Relaxed structures: ZrAl3

In ZrAl3, one Zr atom in 8 was replaced by Ti, Hf or Ta. All runs used one cell of 32 atoms, in which the atoms and the lattice relaxed.

ZrAl3 (C2/m), relaxed in r2SCAN:
{"group": "C2/m", "cell": {"a": 5.655, "b": 5.656, "c": 9.072, "beta": 108.16}, "sites": [["Al", "4e", 0.25, 0.25, 0], ["Al", "4h", 0, 0.25, 0.5], ["Al", "4i", 0.1253, 0.5, 0.2507], ["Zr", "4i", 0.1187, 0, 0.2377]]}

ZrAl3 (C2/m), relaxed in PBEsol:
{"group": "C2/m", "cell": {"a": 5.634, "b": 5.635, "c": 9.044, "beta": 108.15}, "sites": [["Al", "4e", 0.25, 0.25, 0], ["Al", "4h", 0, 0.25, 0.5], ["Al", "4i", 0.1251, 0.5, 0.2503], ["Zr", "4i", 0.1187, 0, 0.2377]]}

Ti substituting for Zr in ZrAl3 (C2/m), 1 in 8, relaxed in r2SCAN:
32
Lattice="0.0008 -7.9696 -0.0002 7.9696 -0.0008 0.0002 1.9924 1.9924 8.5808" pbc="T T T"
Al 3.985 -5.982 0.004
Al 7.971 -6.005 0.027
Al 1.989 -3.986 0.004
Al 5.982 -3.988 0.004
Al 3.982 -1.989 0.004
Al 7.972 -1.966 0.027
Al 1.966 0.001 0.027
Al 6.004 0.002 0.027
Zr 3.987 -3.984 2.04
Zr 7.97 -3.984 2.04
Zr 3.986 -0.001 2.04
Ti 7.97 -0.001 2.035
Al 1.961 -6.01 2.148
Al 6.011 -6.01 2.151
Al 1.96 -1.96 2.151
Al 6.011 -1.96 2.152
Al 3.986 -5.981 4.281
Al 7.97 -5.997 4.268
Al 1.99 -3.985 4.281
Al 5.981 -3.986 4.283
Al 3.984 -1.989 4.283
Al 7.97 -1.974 4.271
Al 1.974 0 4.268
Al 5.996 0 4.271
Al 3.983 -3.987 6.434
Al 7.971 -3.987 6.428
Al 3.983 0.001 6.428
Al 7.971 0 6.435
Zr 1.991 -5.979 6.526
Zr 5.979 -5.98 6.543
Zr 1.991 -1.992 6.543
Zr 5.978 -1.992 6.543

Ti substituting for Zr in ZrAl3 (C2/m), 1 in 8, relaxed in PBEsol:
32
Lattice="0.0007 -7.9419 -0.0001 7.9419 -0.0007 0.0001 1.9855 1.9855 8.5558" pbc="T T T"
Al 3.971 -5.961 0.004
Al 7.943 -5.983 0.025
Al 1.982 -3.972 0.004
Al 5.961 -3.974 0.004
Al 3.969 -1.982 0.004
Al 7.944 -1.961 0.025
Al 1.96 0.001 0.025
Al 5.982 0.001 0.025
Zr 3.973 -3.97 2.035
Zr 7.942 -3.971 2.034
Zr 3.972 -0.001 2.034
Ti 7.942 -0.001 2.027
Al 1.955 -5.988 2.14
Al 5.989 -5.988 2.142
Al 1.955 -1.954 2.142
Al 5.988 -1.954 2.143
Al 3.972 -5.96 4.269
Al 7.942 -5.974 4.257
Al 1.983 -3.971 4.269
Al 5.96 -3.972 4.271
Al 3.97 -1.982 4.271
Al 7.942 -1.969 4.26
Al 1.968 -0.001 4.257
Al 5.974 0 4.26
Al 3.97 -3.973 6.418
Al 7.943 -3.973 6.412
Al 3.969 0.001 6.412
Al 7.943 0 6.419
Zr 1.984 -5.958 6.508
Zr 5.958 -5.959 6.524
Zr 1.984 -1.985 6.524
Zr 5.958 -1.985 6.524

Hf substituting for Zr in ZrAl3 (C2/m), 1 in 8, relaxed in r2SCAN:
32
Lattice="0.0008 -7.992 0 7.992 -0.0008 0 1.9978 1.9978 8.6098" pbc="T T T"
Al 3.997 -5.995 0
Al 7.993 -6.001 0.006
Al 1.998 -3.996 0
Al 5.995 -3.997 0.001
Al 3.996 -1.998 0.001
Al 7.992 -1.992 0.007
Al 1.992 0 0.006
Al 6 0 0.007
Zr 3.997 -3.996 2.046
Zr 7.993 -3.996 2.047
Zr 3.997 0 2.047
Hf 7.992 0 2.054
Al 1.995 -5.998 2.156
Al 5.999 -5.999 2.157
Al 1.994 -1.993 2.157
Al 5.999 -1.994 2.157
Al 3.996 -5.996 4.302
Al 7.993 -6.001 4.298
Al 1.997 -3.997 4.302
Al 5.996 -3.997 4.304
Al 3.996 -1.997 4.304
Al 7.992 -1.993 4.299
Al 1.992 0 4.298
Al 6 -0.001 4.299
Al 3.996 -3.997 6.451
Al 7.992 -3.998 6.452
Al 3.995 0 6.452
Al 7.992 -0.001 6.457
Zr 1.998 -5.995 6.558
Zr 5.994 -5.995 6.564
Zr 1.998 -1.999 6.564
Zr 5.994 -1.999 6.562

Hf substituting for Zr in ZrAl3 (C2/m), 1 in 8, relaxed in PBEsol:
32
Lattice="0.0007 -7.964 0 7.964 -0.0007 0 1.9908 1.9908 8.584" pbc="T T T"
Al 3.982 -5.974 0
Al 7.965 -5.979 0.005
Al 1.991 -3.982 0
Al 5.974 -3.983 0
Al 3.982 -1.991 0
Al 7.964 -1.986 0.006
Al 1.985 0 0.005
Al 5.979 0 0.006
Zr 3.983 -3.982 2.04
Zr 7.965 -3.982 2.041
Zr 3.983 0 2.041
Hf 7.964 0 2.048
Al 1.988 -5.976 2.147
Al 5.977 -5.977 2.148
Al 1.988 -1.987 2.148
Al 5.977 -1.988 2.148
Al 3.982 -5.974 4.29
Al 7.965 -5.978 4.286
Al 1.99 -3.983 4.29
Al 5.975 -3.983 4.291
Al 3.982 -1.99 4.291
Al 7.964 -1.987 4.287
Al 1.986 0 4.286
Al 5.978 -0.001 4.287
Al 3.982 -3.983 6.434
Al 7.964 -3.983 6.435
Al 3.981 0 6.435
Al 7.964 -0.001 6.44
Zr 1.991 -5.974 6.538
Zr 5.973 -5.974 6.545
Zr 1.991 -1.992 6.545
Zr 5.973 -1.992 6.543

Ta substituting for Zr in ZrAl3 (C2/m), 1 in 8, relaxed in r2SCAN:
32
Lattice="0.0008 -7.9632 0.0008 7.9632 -0.0008 -0.0008 1.9898 1.9898 8.583" pbc="T T T"
Al 3.98 -5.976 0
Al 7.966 -5.994 0.019
Al 1.988 -3.984 0
Al 5.975 -3.986 0
Al 3.978 -1.989 0
Al 7.967 -1.971 0.019
Al 1.97 0.002 0.019
Al 5.993 0.003 0.019
Zr 3.984 -3.98 2.043
Zr 7.963 -3.981 2.04
Zr 3.983 -0.001 2.04
Ta 7.963 -0.001 2.042
Al 1.97 -5.994 2.154
Al 5.995 -5.995 2.156
Al 1.969 -1.969 2.156
Al 5.994 -1.97 2.158
Al 3.982 -5.98 4.28
Al 7.963 -5.994 4.275
Al 1.984 -3.982 4.28
Al 5.979 -3.983 4.282
Al 3.98 -1.985 4.282
Al 7.964 -1.972 4.276
Al 1.97 0 4.275
Al 5.992 0 4.276
Al 3.98 -3.984 6.433
Al 7.964 -3.985 6.447
Al 3.979 0 6.447
Zr 1.989 -5.975 6.516
Zr 5.973 -5.976 6.536
Zr 1.988 -1.991 6.536
Zr 5.973 -1.991 6.537
Al 7.963 -0.001 6.454

Ta substituting for Zr in ZrAl3 (C2/m), 1 in 8, relaxed in PBEsol:
32
Lattice="0.0007 -7.9364 0.0006 7.9364 -0.0007 -0.0006 1.9833 1.9833 8.5598" pbc="T T T"
Al 3.967 -5.956 0.001
Al 7.939 -5.973 0.017
Al 1.981 -3.97 0.001
Al 5.955 -3.972 0.001
Al 3.965 -1.982 0.001
Al 7.94 -1.965 0.017
Al 1.964 0.002 0.017
Al 5.972 0.002 0.017
Zr 3.97 -3.967 2.037
Zr 7.936 -3.967 2.035
Zr 3.97 -0.001 2.035
Ta 7.936 -0.001 2.038
Al 1.965 -5.972 2.143
Al 5.973 -5.973 2.147
Al 1.964 -1.964 2.147
Al 5.972 -1.965 2.149
Al 3.969 -5.959 4.27
Al 7.937 -5.972 4.265
Al 1.978 -3.969 4.27
Al 5.958 -3.97 4.271
Al 3.967 -1.979 4.271
Al 7.937 -1.967 4.267
Al 1.965 -0.001 4.265
Al 5.97 0 4.267
Al 3.967 -3.97 6.419
Al 7.937 -3.971 6.43
Al 3.966 0 6.43
Al 7.937 0 6.436
Zr 1.982 -5.955 6.498
Zr 5.953 -5.955 6.518
Zr 1.982 -1.984 6.518
Zr 5.953 -1.984 6.52
